Crystal record: KAu2As (I-42d)

KAu2As was modelled from KAu2P (I-42d) by replacing P by As.

VASP relaxed the cell in r2SCAN, with PBE PAW potentials (K_sv, As, Au), a 450 eV cutoff, Gaussian smearing of 0.02 eV. That geometry also served for the hybrid HSE03 (VASP) and PBEsol+SOC (GPAW). A copy was also relaxed with PBEsol (VASP).

Computing times, on virtual CPUs of a shared Intel Xeon server
Method | k-points | One run
r2SCAN (VASP) | 5×5×5 | not given
r2SCAN (GPAW) | 5×5×5 | 10 min on 4 CPUs
PBEsol (VASP) | 5×5×5 | not given
PBEsol+SOC (GPAW) | 5×5×5 | 5.3 min on 2 CPUs
SCAN (GPAW) | 5×5×5 | 8.2 min on 4 CPUs
TASK (VASP) | 5×5×5 | not given
HSE06 (VASP) | 3×3×3 | not given
HSE03 (VASP) | 3×3×3 | not given
One run is the wall time to compute the 8-atom cell from scratch, at fixed geometry with those k-points, plus any analysis of its bands, orbitals and charges, which differs between methods. Semilocal runs correct the energies, forces and stresses of HSE06 (VASP) for a coarse k-mesh, and a single run's time leaves them out.

HSE03 is the screened hybrid HSE with about the range that was first printed for it, which is shorter than HSE06's.

{"space_group": "I-42d (No. 122)", "abc_angstrom": [5.713, 5.713, 15.696], "angles": [90, 90, 90], "sites": [["As", "4b", 0, 0, 0.5], ["K", "4a", 0, 0, 0], ["Au", "8d", 0.25, 0.0426, 0.375]]}

Property | Method and value
Band gap (eV) | r2SCAN gives 0.83, HSE03 gives 1.11, PBEsol gives 0.34, PBEsol+SOC gives 0.48
Formation energy (eV/atom) | r2SCAN gives −0.345, PBEsol gives −0.217
Volume per atom (Å³) | r2SCAN gives 32.02, PBEsol gives 31.37
Harmonic-mean electron mass (m_e) | r2SCAN gives 0.276, PBEsol gives 0.243
Harmonic-mean hole mass (m_e) | r2SCAN gives 0.31, PBEsol gives 0.18

In r2SCAN the gap is indirect; the valence edge is mainly Au d and Au s; the conduction edge is mainly Au s, Au p and Au d. TASK in the program VASP disagrees on the band gap, giving 1.40 eV.

At 0 K, the machine-learned potential PET-OMat-S finds a vibration that is very soft or unstable. The hybrid HSE06 in the program VASP relaxes the crystal into a higher symmetry, or very nearly so.